Computed properties of Rh4As4SO3 (Cm)

Rh4As4SO3 was derived from RhAsS (Pmn21) by replacing 75% of the S by Se in an ordered pattern, then replacing Se by O.

How was it computed?
The geometry is from r2SCAN (our DFT code, 500 eV cutoff) under symmetry constraints. Values from the hybrid HSE06 (our DFT code) and PBEsol (our DFT code) follow a separate relaxation.

Computing times, on virtual CPUs of a shared AMD EPYC server
Method | k-points | One run
r2SCAN (our DFT code) | 6×6×6 | 2.7 min on 1 CPU
PBEsol (our DFT code) | 6×6×6 | 94 s on 1 CPU
r2SCAN+D3(BJ)-ATM (our DFT code) | 6×6×6 | 2.6 min on 2 CPUs
TASK (VASP) | 6×6×6 | not given
HSE06 (our DFT code) | 6×6×6 | 96 s on 8 CPUs
HISS (our DFT code) | 6×6×6 | 91 s on 8 CPUs
One run is the wall time to compute the 12-atom cell from scratch, at fixed geometry with those k-points, plus any analysis of its bands, orbitals and charges, which differs between methods.

The formation energy's elemental references include the S8 molecule.

Where are the atoms?
The crystal is monoclinic (Cm). Its primitive cell in POSCAR format:
Rh4As4SO3
1.0
-3.4892 4.5298 -0.0259
-3.4892 -4.5298 0.0259
3.4892 -0.0323 5.5398
O S As Rh
3 1 4 4
Direct
0.356 0.2528 0.5997
0.847 0.7437 0.5997
0.2492 0.3539 0.1031
0.7785 0.8424 0.1209
0.4152 0.994 0.4014
0.9074 0.4862 0.4014
0.461 0.9098 0.8708
0.9926 0.4162 0.9089
0.1188 0.8766 0.9971
0.6205 0.3782 0.9971
0.3685 0.6182 0.4867
0.8843 0.1269 0.5112

What does the calculation predict?
Property | r2SCAN | HSE06 | PBEsol
Band gap (eV) | 0.60 | 1.21 | 0.38
Formation energy (eV/atom) | −0.826 | −0.869 | −0.729
Volume per atom (Å³) | 14.59 | 14.40 | 14.28
Bulk modulus (GPa) | n/a | n/a | 155
Harmonic-mean electron mass (m_e) | 0.704 | 0.789 | 0.659

In r2SCAN the gap is indirect; the conduction edge is mainly Rh d. The hybrid HISS in our DFT code disagrees on the band gap, giving 1.70 eV. The machine-learned potential MACE-MPA-0 disagrees on the bulk modulus, giving 96 GPa.

What is known of its stability?
At 0 K, r2SCAN finds no imaginary vibration at the zone centre.